Relaxed structures: Cu2WS2Se2

Hydrostatic pressure was applied to Cu2WS2Se2. The atoms and the lattice relaxed at each pressure.

Cu2WS2Se2 (Fmm2), at 2 GPa, relaxed in PBE+D3(BJ) (GPAW):
{"group": "Fmm2", "cell": {"a": 7.57, "b": 7.731, "c": 9.771}, "sites": [["Cu", "8b", 0.25, 0.25, 0.4947], ["S", "8c", 0, 0.2364, 0.864], ["Se", "8d", 0.2496, 0, 0.6427], ["W", "4a", 0, 0, 0.9972]]}

Cu2WS2Se2 (Fmm2), at 4 GPa, relaxed in PBE+D3(BJ) (GPAW):
{"group": "Fmm2", "cell": {"a": 7.526, "b": 7.668, "c": 9.501}, "sites": [["Cu", "8b", 0.25, 0.25, 0.4946], ["S", "8c", 0, 0.239, 0.8608], ["Se", "8d", 0.2488, 0, 0.6463], ["W", "4a", 0, 0, 0.9967]]}

Cu2WS2Se2 (Fmm2), at 6 GPa, relaxed in PBE+D3(BJ) (GPAW):
{"group": "Fmm2", "cell": {"a": 7.488, "b": 7.618, "c": 9.289}, "sites": [["Cu", "8b", 0.25, 0.25, 0.4946], ["S", "8c", 0, 0.2414, 0.8583], ["Se", "8d", 0.248, 0, 0.6491], ["W", "4a", 0, 0, 0.996]]}
